Relaxed structures: ZnGa8Al2

In ZnGa8Al2, one Al atom in 6 was replaced by Sn, Hg or Pb. All runs used one cell of 33 atoms, in which the atoms and the lattice relaxed.

ZnGa8Al2 (Cmmm), relaxed in r2SCAN:
{"group": "Cmmm", "cell": {"a": 5.629, "b": 5.735, "c": 11.906}, "sites": [["Al", "4k", 0, 0, 0.3286], ["Ga", "4f", 0.25, 0.25, 0.5], ["Ga", "4l", 0, 0.5, 0.3182], ["Ga", "8m", 0.25, 0.25, 0.1474], ["Zn", "2a", 0, 0, 0]]}

ZnGa8Al2 (Cmmm), relaxed in PBEsol:
{"group": "Cmmm", "cell": {"a": 5.709, "b": 5.783, "c": 11.64}, "sites": [["Al", "4k", 0, 0, 0.3266], ["Ga", "4f", 0.25, 0.25, 0.5], ["Ga", "4l", 0, 0.5, 0.3183], ["Ga", "8m", 0.25, 0.25, 0.1455], ["Zn", "2a", 0, 0, 0]]}

Sn substituting for Al in ZnGa8Al2 (Cmmm), 1 in 6, relaxed in r2SCAN:
{"group": "Cmm2", "cell": {"a": 5.535, "b": 16.805, "c": 12.737}, "sites": [["Al", "2a", 0, 0, 0.6829], ["Al", "4e", 0, 0.3292, 0.6714], ["Al", "4e", 0, 0.3487, 0.3326], ["Ga", "2b", 0, 0.5, 0.2569], ["Ga", "2b", 0, 0.5, 0.7007], ["Ga", "4c", 0.25, 0.25, 0.1657], ["Ga", "4c", 0.25, 0.25, 0.501], ["Ga", "4c", 0.25, 0.25, 0.8477], ["Ga", "4e", 0, 0.1638, 0.6901], ["Ga", "4e", 0, 0.1751, 0.3306], ["Ga", "8f", 0.2445, 0.0895, 0.118], ["Ga", "8f", 0.2447, 0.4132, 0.8603], ["Ga", "8f", 0.2461, 0.4182, 0.5132], ["Sn", "2a", 0, 0, 0.3257], ["Zn", "2a", 0, 0, 0.9879], ["Zn", "4e", 0, 0.3135, 0.0009]]}

Sn substituting for Al in ZnGa8Al2 (Cmmm), 1 in 6, relaxed in PBEsol (doubtful: it relaxed to a cell whose proportions differ from the given one's by over 8%):
{"group": "Cmm2", "cell": {"a": 5.823, "b": 17.155, "c": 11.794}, "sites": [["Al", "2a", 0, 0, 0.6774], ["Al", "4e", 0, 0.3307, 0.6762], ["Al", "4e", 0, 0.339, 0.3284], ["Ga", "2b", 0, 0.5, 0.3029], ["Ga", "2b", 0, 0.5, 0.6903], ["Ga", "4c", 0.25, 0.25, 0.1503], ["Ga", "4c", 0.25, 0.25, 0.5], ["Ga", "4c", 0.25, 0.25, 0.8494], ["Ga", "4e", 0, 0.1652, 0.682], ["Ga", "4e", 0, 0.1731, 0.3204], ["Ga", "8f", 0.2426, 0.4158, 0.5092], ["Ga", "8f", 0.2484, 0.4131, 0.1336], ["Ga", "8f", 0.2493, 0.4155, 0.8568], ["Sn", "2a", 0, 0, 0.3264], ["Zn", "2a", 0, 0, 0.9979], ["Zn", "4e", 0, 0.3255, 0.9967]]}

Hg substituting for Al in ZnGa8Al2 (Cmmm), 1 in 6, relaxed in r2SCAN:
{"group": "Cmm2", "cell": {"a": 5.563, "b": 16.834, "c": 12.572}, "sites": [["Al", "2a", 0, 0, 0.6807], ["Al", "4e", 0, 0.3303, 0.6727], ["Al", "4e", 0, 0.3444, 0.3322], ["Ga", "2b", 0, 0.5, 0.2723], ["Ga", "2b", 0, 0.5, 0.7013], ["Ga", "4c", 0.25, 0.25, 0.163], ["Ga", "4c", 0.25, 0.25, 0.499], ["Ga", "4c", 0.25, 0.25, 0.8474], ["Ga", "4e", 0, 0.1646, 0.6847], ["Ga", "4e", 0, 0.1702, 0.3262], ["Ga", "8f", 0.245, 0.4186, 0.5108], ["Ga", "8f", 0.246, 0.0878, 0.1249], ["Ga", "8f", 0.247, 0.4133, 0.8591], ["Hg", "2a", 0, 0, 0.3232], ["Zn", "2a", 0, 0, 0.9909], ["Zn", "4e", 0, 0.3173, 0.0011]]}

Hg substituting for Al in ZnGa8Al2 (Cmmm), 1 in 6, relaxed in PBEsol (doubtful: it relaxed to a cell whose proportions differ from the given one's by over 8%):
{"group": "Cmm2", "cell": {"a": 5.761, "b": 17.011, "c": 11.933}, "sites": [["Al", "2a", 0, 0, 0.6763], ["Al", "4e", 0, 0.3317, 0.6751], ["Al", "4e", 0, 0.3371, 0.3276], ["Ga", "2b", 0, 0.5, 0.3123], ["Ga", "2b", 0, 0.5, 0.6887], ["Ga", "4c", 0.25, 0.25, 0.1503], ["Ga", "4c", 0.25, 0.25, 0.5], ["Ga", "4c", 0.25, 0.25, 0.8503], ["Ga", "4e", 0, 0.1656, 0.6816], ["Ga", "4e", 0, 0.1697, 0.3205], ["Ga", "8f", 0.2459, 0.4165, 0.5063], ["Ga", "8f", 0.2473, 0.4149, 0.136], ["Ga", "8f", 0.2491, 0.4157, 0.8566], ["Hg", "2a", 0, 0, 0.323], ["Zn", "2a", 0, 0, 0.9978], ["Zn", "4e", 0, 0.3262, 0.9978]]}

Pb substituting for Al in ZnGa8Al2 (Cmmm), 1 in 6, relaxed in r2SCAN (doubtful: the cells may differ in a second way, such as a distortion that only some of them made, so their differences needn't come from the stated change):
33
Lattice="3.8578 3.8575 -0.0147 -7.9842 4.1263 0.0081 -0.0284 -0.0272 12.971" pbc="T T T"
Ga -3.733 2.325 1.504
Ga -1.804 4.256 1.498
Ga 0.243 2.195 1.825
Ga 2.193 4.239 1.82
Ga -5.794 4.376 1.835
Ga -3.749 6.324 1.831
Ga 2.294 2.3 3.7
Ga -1.866 2.489 3.661
Ga -1.641 6.126 3.653
Al 0.303 4.19 3.944
Al -3.798 4.435 3.954
Pb 0.387 0.393 4.933
Ga 1.242 3.21 6.305
Ga -2.995 3.322 6.343
Ga -0.813 4.998 6.327
Ga -4.783 5.378 6.313
Ga -1.112 1.709 7.192
Ga -2.424 6.879 7.187
Al 3.006 3.011 8.384
Ga 1.055 1.059 8.81
Al 0.221 3.757 8.773
Al -4.234 4.355 8.783
Ga -2.298 2.516 9.44
Ga -1.618 5.689 9.432
Ga 2.048 4 10.825
Ga -3.99 6.178 10.836
Ga 0.049 2.084 11.114
Ga -5.903 4.181 11.124
Ga -3.864 2.278 11.646
Ga -1.856 4.126 11.64
Zn 0.055 0.059 12.835
Zn 0.444 3.91 12.91
Zn -4.079 4.575 12.921

Pb substituting for Al in ZnGa8Al2 (Cmmm), 1 in 6, relaxed in PBEsol (doubtful: the cells may differ in a second way, such as a distortion that only some of them made, so their differences needn't come from the stated change):
33
Lattice="3.8492 3.8482 -0.0095 -8.0043 4.1543 0.0047 -0.0191 -0.0197 12.769" pbc="T T T"
Ga 0.204 2.192 1.547
Ga -3.777 2.41 1.608
Ga -1.751 4.226 1.606
Ga -5.819 4.363 1.553
Ga 2.161 4.288 1.945
Ga -3.723 6.318 1.945
Ga 2.104 2.108 3.544
Ga -1.92 2.419 3.948
Al 0.177 4.114 3.861
Al -3.887 4.34 3.868
Ga -1.73 6.092 3.929
Pb -7.777 4.379 4.652
Ga 1.176 3.102 6.151
Ga -4.91 5.336 6.154
Ga -2.889 3.539 6.4
Ga -0.622 5.123 6.386
Ga -1.106 1.636 6.934
Ga -2.52 6.902 6.934
Al 3.004 3.007 8.179
Ga 1.048 1.058 8.695
Al 0.21 3.762 8.653
Al -4.249 4.369 8.661
Ga -2.247 2.538 9.206
Ga -1.627 5.756 9.202
Ga 2.104 4.06 10.567
Ga -3.949 6.263 10.577
Ga 0.122 2.112 11.074
Ga -5.9 4.282 11.078
Ga -3.843 2.421 11.404
Ga -1.737 4.165 11.41
Zn 3.74 3.749 12.651
Zn 0.593 4.123 12.685
Zn -3.889 4.745 12.689
